Pd3PtS4 (Fmmm)

This crystal was modelled from PtS (P42/mmc) by replacing 75% of the Pt by Pd in an ordered pattern.

We optimised the atoms and lattice with plane-wave r2SCAN in VASP, keeping the symmetry. For comparison we relaxed it with PBEsol (VASP) and the machine-learned potential MACE-MPA-0.

Computing times, on virtual CPUs of a shared Intel Xeon server
Method | k-points | One run
r2SCAN (VASP) | 5×5×5 | not given
PBEsol (VASP) | 5×5×5 | not given
r2SCAN+rVV10 (VASP) | 5×5×5 | not given
PBE0 (PySCF) | 3×3×3 | 2.1 h on 1 CPU
MACE-MPA-0 | n/a | under 1 s on 1 CPU
One run is the wall time to compute the 8-atom cell from scratch, at fixed geometry with those k-points, plus any analysis of its bands, orbitals and charges, which differs between methods.

Spin-orbit coupling is left out of the properties listed below, though the crystal holds Pt. The formation energy's elemental references include the S8 molecule.

Property | Method and value
Band gap (eV) | r2SCAN gives 0.02, PBEsol gives 0.00
Formation energy (eV/atom) | r2SCAN gives −0.493, PBEsol gives −0.422, MACE-MPA-0 gives −0.425
Volume per atom (Å³) | r2SCAN gives 18.80, PBEsol gives 18.36, MACE-MPA-0 gives 19.28
Bulk modulus (GPa) | r2SCAN gives 118, PBEsol gives 122, MACE-MPA-0 gives 103
Shear modulus (GPa) | r2SCAN gives 25, PBEsol gives 23, MACE-MPA-0 gives 24
Debye temperature from elasticity (K) | r2SCAN gives 236, PBEsol gives 229, MACE-MPA-0 gives 235

The r2SCAN gap is so narrow that the bands may be crossed or inverted.

At 0 K, PBEsol finds no imaginary vibration at the zone centre.

The crystal is orthorhombic (Fmmm). Its primitive cell in extended XYZ format, in Å:
8
Lattice="-3.495 3.4962 0 -3.495 -3.4962 0 0 -3.4962 6.1539" pbc="T T T"
S -3.49 -3.496 4.609
S -3.5 0 4.609
S -3.49 -3.496 1.545
S -3.5 0 1.545
Pt -1.747 -3.496 3.077
Pd -1.747 0 3.077
Pd -3.495 -1.748 0
Pd -3.495 1.748 0

Pd has 4 S at 2.33 Å; Pt has 4 S at 2.32 Å.